Crystal record: Nb2AsP (Cm)

The starting structure is that of NbP (I4_1md), with 1/2 of the P replaced by As in one ordered arrangement.

How was it computed?
Structure relaxed by PBE in the program VASP. Relaxed separately: the machine-learned potential PET-OMAD-S.

Computing times, on virtual CPUs of a shared server
Method | k-points | One run
PBE (VASP) | 10×10×4 | 4.2 min on 16 CPUs
r2SCAN (VASP) | 10×10×4 | 10 min on 12 CPUs
PET-OMAD-S | n/a | under 1 s on 1 CPU
One run is the wall time to compute the 12-atom cell from scratch, at fixed geometry with those k-points, plus any analysis of its bands, orbitals and charges, which differs between methods.

The density of states is a broadened average over interpolated bands, and can be 20% or more from the value at the Fermi level itself. The formation energy's elemental references include orthorhombic P.

Where are the atoms?
data_Nb2AsP
_symmetry_space_group_name_H-M 'Cm'
_symmetry_Int_Tables_number 8
_cell_length_a 12.07
_cell_length_b 3.412
_cell_length_c 10.213
_cell_angle_alpha 90
_cell_angle_beta 106.27
_cell_angle_gamma 90
loop_
_atom_site_label
_atom_site_fract_x
_atom_site_fract_y
_atom_site_fract_z
P1 0.0849 0 0.0311
P2 0.0817 0 0.3602
P3 0.8315 0 0.4417
As1 0.834 0 0.1138
As2 0.0805 0 0.6914
As3 0.8318 0 0.7761
Nb1 0.5059 0 0.1692
Nb2 0.248 0 0.2545
Nb3 0.4966 0 0.4917
Nb4 0.2499 0 0.5745
Nb5 0.5034 0 0.8422
Nb6 0.2475 0 0.9189

What is known of its stability?
At 0 K, PET-OMAD-S finds no imaginary vibration in a supercell of 24 atoms.

What does the calculation predict?
Property | Method and value
Formation energy (eV/atom) | PBE gives −0.858, PET-OMAD-S gives −0.921
Volume per atom (Å³) | PBE gives 16.82, PET-OMAD-S gives 16.39
Bulk modulus (GPa) | PET-OMAD-S gives 167
Density of states within 0.4 eV of E_F (states/eV per atom) | PBE gives 0.29

It has no band gap in PBE, and the states at the Fermi level are mainly Nb d.